Relaxed structures: HfSeS

Biaxial strain was applied to HfSeS in the (0001) plane. Positive strain is tensile. The atoms and the rest of the lattice relaxed, so that the only stress is the imposed one.

HfSeS (P-3m1), relaxed in PBE+D3(BJ) (our DFT code):
{"group": "P-3m1", "cell": {"a": 3.663, "c": 23.708}, "sites": [["Hf", "2c", 0, 0, 0.1291], ["Hf", "2c", 0, 0, 0.3792], ["S", "2d", "1/3", "2/3", 0.3188], ["S", "2d", "1/3", "2/3", 0.5605], ["Se", "2d", "1/3", "2/3", 0.0612], ["Se", "2d", "1/3", "2/3", 0.803]]}

HfSeS (P-3m1), relaxed in LDA (GPAW):
{"group": "P-3m1", "cell": {"a": 3.606, "c": 23.351}, "sites": [["Hf", "2c", 0, 0, 0.1291], ["Hf", "2c", 0, 0, 0.3792], ["S", "2d", "1/3", "2/3", 0.3181], ["S", "2d", "1/3", "2/3", 0.5599], ["Se", "2d", "1/3", "2/3", 0.0605], ["Se", "2d", "1/3", "2/3", 0.8026]]}

HfSeS (P-3m1), relaxed in r2SCAN+rVV10 (our DFT code):
{"group": "P-3m1", "cell": {"a": 3.691, "c": 24.169}, "sites": [["Hf", "2c", 0, 0, 0.1293], ["Hf", "2c", 0, 0, 0.3793], ["S", "2d", "1/3", "2/3", 0.321], ["S", "2d", "1/3", "2/3", 0.5623], ["Se", "2d", "1/3", "2/3", 0.0638], ["Se", "2d", "1/3", "2/3", 0.8052]]}

HfSeS (P-3m1), relaxed in optB88-vdW (CP2K):
{"group": "P-3m1", "cell": {"a": 3.69, "c": 23.985}, "sites": [["Hf", "2c", 0, 0, 0.1314], ["Hf", "2c", 0, 0, 0.3803], ["S", "2d", "1/3", "2/3", 0.3214], ["S", "2d", "1/3", "2/3", 0.5607], ["Se", "2d", "1/3", "2/3", 0.0645], ["Se", "2d", "1/3", "2/3", 0.8019]]}

HfSeS (P-3m1), -1.5% biaxial strain in the (0001) plane, relaxed in PBE+D3(BJ) (our DFT code):
{"group": "P-3m1", "cell": {"a": 3.608, "c": 23.848}, "sites": [["Hf", "2c", 0, 0, 0.129], ["Hf", "2c", 0, 0, 0.3792], ["S", "2d", "1/3", "2/3", 0.318], ["S", "2d", "1/3", "2/3", 0.5598], ["Se", "2d", "1/3", "2/3", 0.0604], ["Se", "2d", "1/3", "2/3", 0.8025]]}

HfSeS (P-3m1), -1.5% biaxial strain in the (0001) plane, relaxed in LDA (GPAW):
{"group": "P-3m1", "cell": {"a": 3.552, "c": 23.497}, "sites": [["Hf", "2c", 0, 0, 0.1293], ["Hf", "2c", 0, 0, 0.3793], ["S", "2d", "1/3", "2/3", 0.3175], ["S", "2d", "1/3", "2/3", 0.5591], ["Se", "2d", "1/3", "2/3", 0.0601], ["Se", "2d", "1/3", "2/3", 0.8017]]}

HfSeS (P-3m1), -1.5% biaxial strain in the (0001) plane, relaxed in r2SCAN+rVV10 (our DFT code):
{"group": "P-3m1", "cell": {"a": 3.636, "c": 24.336}, "sites": [["Hf", "2c", 0, 0, 0.1292], ["Hf", "2c", 0, 0, 0.3793], ["S", "2d", "1/3", "2/3", 0.3203], ["S", "2d", "1/3", "2/3", 0.5617], ["Se", "2d", "1/3", "2/3", 0.0632], ["Se", "2d", "1/3", "2/3", 0.8047]]}

HfSeS (P-3m1), +1.5% biaxial strain in the (0001) plane, relaxed in PBE+D3(BJ) (our DFT code):
{"group": "P-3m1", "cell": {"a": 3.718, "c": 23.568}, "sites": [["Hf", "2c", 0, 0, 0.1292], ["Hf", "2c", 0, 0, 0.3793], ["S", "2d", "1/3", "2/3", 0.3197], ["S", "2d", "1/3", "2/3", 0.5612], ["Se", "2d", "1/3", "2/3", 0.0618], ["Se", "2d", "1/3", "2/3", 0.8035]]}

HfSeS (P-3m1), +1.5% biaxial strain in the (0001) plane, relaxed in LDA (GPAW):
{"group": "P-3m1", "cell": {"a": 3.66, "c": 23.201}, "sites": [["Hf", "2c", 0, 0, 0.1291], ["Hf", "2c", 0, 0, 0.3792], ["S", "2d", "1/3", "2/3", 0.3189], ["S", "2d", "1/3", "2/3", 0.5607], ["Se", "2d", "1/3", "2/3", 0.0613], ["Se", "2d", "1/3", "2/3", 0.8032]]}

HfSeS (P-3m1), +1.5% biaxial strain in the (0001) plane, relaxed in r2SCAN+rVV10 (our DFT code):
{"group": "P-3m1", "cell": {"a": 3.747, "c": 24.002}, "sites": [["Hf", "2c", 0, 0, 0.1294], ["Hf", "2c", 0, 0, 0.3795], ["S", "2d", "1/3", "2/3", 0.3217], ["S", "2d", "1/3", "2/3", 0.5629], ["Se", "2d", "1/3", "2/3", 0.0644], ["Se", "2d", "1/3", "2/3", 0.8056]]}

HfSeS (P-3m1), +3% biaxial strain in the (0001) plane, relaxed in PBE+D3(BJ) (our DFT code):
{"group": "P-3m1", "cell": {"a": 3.773, "c": 23.412}, "sites": [["Hf", "2c", 0, 0, 0.1293], ["Hf", "2c", 0, 0, 0.3794], ["S", "2d", "1/3", "2/3", 0.3205], ["S", "2d", "1/3", "2/3", 0.5618], ["Se", "2d", "1/3", "2/3", 0.0625], ["Se", "2d", "1/3", "2/3", 0.804]]}

HfSeS (P-3m1), +3% biaxial strain in the (0001) plane, relaxed in LDA (GPAW):
{"group": "P-3m1", "cell": {"a": 3.714, "c": 23.053}, "sites": [["Hf", "2c", 0, 0, 0.1292], ["Hf", "2c", 0, 0, 0.3792], ["S", "2d", "1/3", "2/3", 0.3197], ["S", "2d", "1/3", "2/3", 0.5614], ["Se", "2d", "1/3", "2/3", 0.062], ["Se", "2d", "1/3", "2/3", 0.8038]]}

HfSeS (P-3m1), +3% biaxial strain in the (0001) plane, relaxed in r2SCAN+rVV10 (our DFT code):
{"group": "P-3m1", "cell": {"a": 3.802, "c": 23.818}, "sites": [["Hf", "2c", 0, 0, 0.1295], ["Hf", "2c", 0, 0, 0.3795], ["S", "2d", "1/3", "2/3", 0.3225], ["S", "2d", "1/3", "2/3", 0.5635], ["Se", "2d", "1/3", "2/3", 0.065], ["Se", "2d", "1/3", "2/3", 0.806]]}

HfSeS (P-3m1), +3% biaxial strain in the (0001) plane, relaxed in optB88-vdW (CP2K):
{"group": "P-3m1", "cell": {"a": 3.801, "c": 23.577}, "sites": [["Hf", "2c", 0, 0, 0.1315], ["Hf", "2c", 0, 0, 0.3816], ["S", "2d", "1/3", "2/3", 0.3238], ["S", "2d", "1/3", "2/3", 0.5607], ["Se", "2d", "1/3", "2/3", 0.0654], ["Se", "2d", "1/3", "2/3", 0.8024]]}

HfSeS (P-3m1), +3% biaxial strain in the (0001) plane, other dimensions held, relaxed in PBE+D3(BJ) (our DFT code):
{"group": "P-3m1", "cell": {"a": 3.773, "c": 23.709}, "sites": [["Hf", "2c", 0, 0, 0.1291], ["Hf", "2c", 0, 0, 0.3792], ["S", "2d", "1/3", "2/3", 0.321], ["S", "2d", "1/3", "2/3", 0.5625], ["Se", "2d", "1/3", "2/3", 0.0631], ["Se", "2d", "1/3", "2/3", 0.8049]]}

HfSeS (P-3m1), +3% biaxial strain in the (0001) plane, other dimensions held, relaxed in LDA (GPAW):
{"group": "P-3m1", "cell": {"a": 3.714, "c": 23.35}, "sites": [["Hf", "2c", 0, 0, 0.129], ["Hf", "2c", 0, 0, 0.379], ["S", "2d", "1/3", "2/3", 0.3202], ["S", "2d", "1/3", "2/3", 0.5623], ["Se", "2d", "1/3", "2/3", 0.0626], ["Se", "2d", "1/3", "2/3", 0.8047]]}

HfSeS (P-3m1), +3% biaxial strain in the (0001) plane, other dimensions held, relaxed in r2SCAN+rVV10 (our DFT code):
{"group": "P-3m1", "cell": {"a": 3.802, "c": 24.172}, "sites": [["Hf", "2c", 0, 0, 0.1294], ["Hf", "2c", 0, 0, 0.3794], ["S", "2d", "1/3", "2/3", 0.3231], ["S", "2d", "1/3", "2/3", 0.5643], ["Se", "2d", "1/3", "2/3", 0.0657], ["Se", "2d", "1/3", "2/3", 0.807]]}
